Relaxed structures: Hf4S3Se3Te2

One point defect at a time was put into Hf4S3Se3Te2: Hf vacancy (site 1 of 4); Hf vacancy (site 3 of 4). The perfect cell has 36 atoms. Its lattice was held, and the atoms relaxed.

Hf4S3Se3Te2 (P3m1), relaxed in r2SCAN+D3(BJ) (VASP):
{"group": "P3m1", "cell": {"a": 3.745, "c": 25.0}, "sites": [["Hf", "1c", "2/3", "1/3", 0.0004], ["Hf", "1c", "2/3", "1/3", 0.2366], ["Hf", "1c", "2/3", "1/3", 0.493], ["Hf", "1c", "2/3", "1/3", 0.7514], ["S", "1b", "1/3", "2/3", 0.1846], ["S", "1b", "1/3", "2/3", 0.4407], ["S", "1b", "1/3", "2/3", 0.6971], ["Se", "1a", 0, 0, 0.0627], ["Se", "1a", 0, 0, 0.8144], ["Se", "1b", "1/3", "2/3", 0.9383], ["Te", "1a", 0, 0, 0.3123], ["Te", "1a", 0, 0, 0.5686]]}

Hf4S3Se3Te2 (P3m1), relaxed in rev-vdW-DF2 (VASP):
{"group": "P3m1", "cell": {"a": 3.731, "c": 24.873}, "sites": [["Hf", "1c", "2/3", "1/3", 0.0001], ["Hf", "1c", "2/3", "1/3", 0.2367], ["Hf", "1c", "2/3", "1/3", 0.493], ["Hf", "1c", "2/3", "1/3", 0.7512], ["S", "1b", "1/3", "2/3", 0.1836], ["S", "1b", "1/3", "2/3", 0.4395], ["S", "1b", "1/3", "2/3", 0.6957], ["Se", "1a", 0, 0, 0.0639], ["Se", "1a", 0, 0, 0.8157], ["Se", "1b", "1/3", "2/3", 0.9365], ["Te", "1a", 0, 0, 0.314], ["Te", "1a", 0, 0, 0.5702]]}

A neutral Hf vacancy (site 1 of 4) in Hf4S3Se3Te2 (P3m1), 36-atom cell, relaxed in r2SCAN+D3(BJ) (VASP):
{"group": "P31m", "cell": {"a": 6.486, "c": 25.0}, "sites": [["Hf", "1a", 0, 0, 0.244], ["Hf", "1a", 0, 0, 0.5066], ["Hf", "1a", 0, 0, 0.7683], ["Hf", "2b", "1/3", "2/3", 0.2443], ["Hf", "2b", "1/3", "2/3", 0.5066], ["Hf", "2b", "1/3", "2/3", 0.768], ["Hf", "2b", "1/3", "2/3", 0.9999], ["S", "3c", 0, 0.333, 0.2989], ["S", "3c", 0, 0.3333, 0.5588], ["S", "3c", 0, 0.3339, 0.8195], ["Se", "3c", 0, 0.3284, 0.0589], ["Se", "3c", 0, 0.6662, 0.1813], ["Se", "3c", 0, 0.6724, 0.9415], ["Te", "3c", 0, 0.6667, 0.4307], ["Te", "3c", 0, 0.6671, 0.6917]]}

A neutral Hf vacancy (site 1 of 4) in Hf4S3Se3Te2 (P3m1), 36-atom cell, relaxed in rev-vdW-DF2 (VASP):
{"group": "P31m", "cell": {"a": 6.462, "c": 24.873}, "sites": [["Hf", "1a", 0, 0, 0.2444], ["Hf", "1a", 0, 0, 0.5063], ["Hf", "1a", 0, 0, 0.7682], ["Hf", "2b", "1/3", "2/3", 0.0002], ["Hf", "2b", "1/3", "2/3", 0.2448], ["Hf", "2b", "1/3", "2/3", 0.5063], ["Hf", "2b", "1/3", "2/3", 0.7677], ["S", "3c", 0, 0.3329, 0.3005], ["S", "3c", 0, 0.3334, 0.5598], ["S", "3c", 0, 0.3342, 0.8205], ["Se", "3c", 0, 0.328, 0.061], ["Se", "3c", 0, 0.6659, 0.1801], ["Se", "3c", 0, 0.6738, 0.9403], ["Te", "3c", 0, "2/3", 0.4289], ["Te", "3c", 0, 0.6672, 0.6898]]}

A neutral Hf vacancy (site 3 of 4) in Hf4S3Se3Te2 (P3m1), 36-atom cell, relaxed in r2SCAN+D3(BJ) (VASP):
{"group": "P31m", "cell": {"a": 6.486, "c": 25.0}, "sites": [["Hf", "1a", 0, 0, 0.2408], ["Hf", "1a", 0, 0, 0.767], ["Hf", "1a", 0, 0, 0.9975], ["Hf", "2b", "1/3", "2/3", 0.2408], ["Hf", "2b", "1/3", "2/3", 0.5259], ["Hf", "2b", "1/3", "2/3", 0.7661], ["Hf", "2b", "1/3", "2/3", 0.9975], ["S", "3c", 0, 0.3324, 0.2947], ["S", "3c", 0, 0.3342, 0.8182], ["S", "3c", 0, 0.3396, 0.5694], ["Se", "3c", 0, 0.3333, 0.0593], ["Se", "3c", 0, 0.6663, 0.178], ["Se", "3c", 0, 0.6667, 0.9355], ["Te", "3c", 0, 0.5479, 0.4303], ["Te", "3c", 0, 0.6682, 0.6903]]}

A neutral Hf vacancy (site 3 of 4) in Hf4S3Se3Te2 (P3m1), 36-atom cell, relaxed in rev-vdW-DF2 (VASP):
{"group": "P31m", "cell": {"a": 6.462, "c": 24.873}, "sites": [["Hf", "1a", 0, 0, 0.2415], ["Hf", "1a", 0, 0, 0.7668], ["Hf", "1a", 0, 0, 0.9976], ["Hf", "2b", "1/3", "2/3", 0.2412], ["Hf", "2b", "1/3", "2/3", 0.5258], ["Hf", "2b", "1/3", "2/3", 0.7658], ["Hf", "2b", "1/3", "2/3", 0.9976], ["S", "3c", 0, 0.3327, 0.2963], ["S", "3c", 0, 0.3343, 0.8191], ["S", "3c", 0, 0.3344, 0.57], ["Se", "3c", 0, 0.3333, 0.061], ["Se", "3c", 0, 0.6665, 0.1769], ["Se", "3c", 0, 0.6667, 0.9341], ["Te", "3c", 0, 0.5504, 0.4297], ["Te", "3c", 0, 0.6682, 0.6884]]}
